Relaxed structures: MgZnHg2SeTe3

The Hg and Zn atoms of MgZnHg2SeTe3 were arranged in different patterns on the sites that they share. All patterns used one cell of 16 atoms with 6 of these sites, and the atoms and the lattice relaxed.

MgZnHg2SeTe3 (Pmm2), relaxed in HSE06 (VASP):
{"group": "Pmm2", "cell": {"a": 4.473, "b": 8.95, "c": 6.305}, "sites": [["Hg", "2g", 0, 0.2517, 0.4922], ["Mg", "1d", 0.5, 0.5, 0.0362], ["Se", "1b", 0, 0.5, 0.245], ["Te", "1a", 0, 0, 0.2216], ["Te", "2h", 0.5, 0.2511, 0.7636], ["Zn", "1c", 0.5, 0, 0.9856]]}

MgZnHg2SeTe3 (Pmm2), relaxed in r2SCAN (VASP):
{"group": "Pmm2", "cell": {"a": 4.469, "b": 8.945, "c": 6.3}, "sites": [["Hg", "2g", 0, 0.25, 0.4921], ["Mg", "1d", 0.5, 0.5, 0.0387], ["Se", "1b", 0, 0.5, 0.2449], ["Te", "1a", 0, 0, 0.2177], ["Te", "2h", 0.5, 0.251, 0.7655], ["Zn", "1c", 0.5, 0, 0.9835]]}

MgZnHg2SeTe3 (Aem2), relaxed in PBEsol (VASP):
{"group": "Aem2", "cell": {"a": 8.837, "b": 8.904, "c": 12.498}, "sites": [["Hg", "4a", 0, 0, 0.2575], ["Hg", "4c", 0.2578, 0.25, 0.4992], ["Mg", "4b", 0.5, 0, 0.2308], ["Se", "4c", 0.4873, 0.25, 0.1247], ["Te", "4c", 0.0118, 0.25, 0.121], ["Te", "8d", 0.2642, 0.0154, 0.8796], ["Zn", "4c", 0.2637, 0.25, 0.0078]]}

MgZnHg2SeTe3 (Aem2), relaxed in r2SCAN (VASP):
{"group": "Aem2", "cell": {"a": 8.92, "b": 8.956, "c": 12.559}, "sites": [["Hg", "4a", 0, 0, 0.2583], ["Hg", "4c", 0.2565, 0.25, 0.4978], ["Mg", "4b", 0.5, 0, 0.2307], ["Se", "4c", 0.4872, 0.25, 0.126], ["Te", "4c", 0.0125, 0.25, 0.1206], ["Te", "8d", 0.2654, 0.0162, 0.879], ["Zn", "4c", 0.2649, 0.25, 0.0087]]}

MgZnHg2SeTe3 (Amm2), relaxed in PBEsol (VASP):
{"group": "Amm2", "cell": {"a": 8.824, "b": 8.907, "c": 12.536}, "sites": [["Hg", "4c", 0.2606, 0, 0.7513], ["Hg", "4d", 0, 0.246, 0.5071], ["Mg", "4e", 0.5, 0.2477, 0.4813], ["Se", "2b", 0.5, 0, 0.3677], ["Se", "2b", 0.5, 0, 0.8826], ["Te", "2a", 0, 0, 0.3657], ["Te", "2a", 0, 0, 0.8763], ["Te", "8f", 0.2641, 0.2383, 0.1295], ["Zn", "4c", 0.2626, 0, 0.2551]]}

MgZnHg2SeTe3 (Amm2), relaxed in r2SCAN (VASP):
{"group": "Amm2", "cell": {"a": 8.9, "b": 8.957, "c": 12.61}, "sites": [["Hg", "4c", 0.2603, 0, 0.7519], ["Hg", "4d", 0, 0.2446, 0.5076], ["Mg", "4e", 0.5, 0.2481, 0.4814], ["Se", "2b", 0.5, 0, 0.3689], ["Se", "2b", 0.5, 0, 0.8841], ["Te", "2a", 0, 0, 0.3642], ["Te", "2a", 0, 0, 0.8767], ["Te", "8f", 0.2652, 0.2387, 0.1289], ["Zn", "4c", 0.2641, 0, 0.2543]]}

MgZnHg2SeTe3 (Pm), relaxed in HSE06 (VASP):
{"group": "Pm", "cell": {"a": 6.32, "b": 4.471, "c": 8.903, "beta": 90.04}, "sites": [["Hg", "1a", 0.5061, 0, 0.7417], ["Hg", "1b", 0.0159, 0.5, 0.0086], ["Mg", "1b", 0.9632, 0.5, 0.4882], ["Se", "1a", 0.7506, 0, 0.4861], ["Te", "1a", 0.7418, 0, 0.0116], ["Te", "1b", 0.2367, 0.5, 0.7354], ["Te", "1b", 0.2755, 0.5, 0.2646], ["Zn", "1a", 0.5104, 0, 0.2638]]}

MgZnHg2SeTe3 (Pm), relaxed in PBEsol (VASP):
{"group": "Pm", "cell": {"a": 6.274, "b": 4.443, "c": 8.824, "beta": 90.03}, "sites": [["Hg", "1a", 0.5056, 0, 0.7414], ["Hg", "1b", 0.0158, 0.5, 0.0108], ["Mg", "1b", 0.9617, 0.5, 0.4872], ["Se", "1a", 0.7483, 0, 0.485], ["Te", "1a", 0.742, 0, 0.0119], ["Te", "1b", 0.2359, 0.5, 0.7363], ["Te", "1b", 0.28, 0.5, 0.2651], ["Zn", "1a", 0.5108, 0, 0.2624]]}

MgZnHg2SeTe3 (Pm), relaxed in r2SCAN (VASP):
{"group": "Pm", "cell": {"a": 6.31, "b": 4.464, "c": 8.909, "beta": 90.0}, "sites": [["Hg", "1a", 0.4932, 0, 0.7425], ["Hg", "1b", 0.9821, 0.5, 0.0096], ["Mg", "1b", 0.0385, 0.5, 0.487], ["Se", "1a", 0.2495, 0, 0.4839], ["Te", "1a", 0.2591, 0, 0.0129], ["Te", "1b", 0.7221, 0.5, 0.2657], ["Te", "1b", 0.7652, 0.5, 0.7344], ["Zn", "1a", 0.4903, 0, 0.2639]]}
